Computed properties of YMnPdGe2 (I-4m2)

YMnPdGe2 was modelled from YMnNiGe2 (I-4m2) by replacing Ni by Pd.

PBEsol: plane-wave DFT (VASP), gave the structure
PET-OMat-S: machine-learned potential, relaxed for itself
r2SCAN: meta-GGA DFT (GPAW), at the PBEsol geometry
LDA: plane-wave DFT (GPAW), at the PBEsol geometry

Computing times, on virtual CPUs of a shared AMD EPYC server
Method | k-points | One run
PBEsol (VASP) | 10×10×10 | not given
LDA (GPAW) | 10×10×10 | 7.5 min on 4 CPUs
r2SCAN (GPAW) | 10×10×10 | 15 min on 8 CPUs
PET-OMat-S | n/a | under 1 s on 1 CPU
PBEsol+DMFT (w2dynamics) | 12×12×12 | not given
One run is the wall time to compute the 5-atom cell from scratch, at fixed geometry with those k-points, plus any analysis of its bands, orbitals and charges, which differs between methods. DMFT's k-points and times are for primitive cells, which can have fewer atoms, and one run covers its bands and all the iterations of its loop.

The formation energy's elemental references include antiferromagnetic fcc Mn. The density of states is a broadened average over interpolated bands, and can be 20% or more from the value at the Fermi level itself. Bulk YMnPdGe2 was computed with parallel spins. At its relaxed geometry under PBEsol, one antiparallel start ends about 15 meV per magnetic atom higher, and no other order was tried.

data_YMnPdGe2
_symmetry_space_group_name_H-M 'I-4m2'
_symmetry_Int_Tables_number 119
_cell_length_a 4.089
_cell_length_b 4.089
_cell_length_c 10.428
_cell_angle_alpha 90
_cell_angle_beta 90
_cell_angle_gamma 90
loop_
_atom_site_label
_atom_site_fract_x
_atom_site_fract_y
_atom_site_fract_z
Mn1 0.5 0 0.25
Pd1 0 0.5 0.25
Ge1 0 0 0.3829
Y1 0 0 0

Property | Method and value
Formation energy (eV/atom) | PBEsol gives −0.655, PET-OMat-S gives −0.642
Spin moment per atom (μB) | PBEsol gives 0.70, r2SCAN gives 0.80, LDA gives 0.61
Volume per atom (Å³) | PBEsol gives 17.44, PET-OMat-S gives 18.22
Bulk modulus (GPa) | PET-OMat-S gives 95
Density of states at E_F (states/eV per atom) | PBEsol gives 0.62, r2SCAN gives 0.33, LDA gives 0.82

It has no band gap in PBEsol. GAM in the program VASP disagrees on the formation energy, giving −0.443 eV/atom. Dynamical mean-field theory (PBEsol+DMFT in w2dynamics; U = 6 eV and J = 0.76 eV on Mn d; U = 5.1 eV and J = 0.7 eV on Pd d) describes the paramagnet at 600 K. Such results depend on U and J. The paramagnet is a bad metal, in which d electrons of Mn scatter too strongly to form quasiparticles, so it has no mass enhancement. It has unscreened d moments of up to 3.1 μB.

At 0 K, PET-OMat-S finds no imaginary vibration in a supercell of 40 atoms.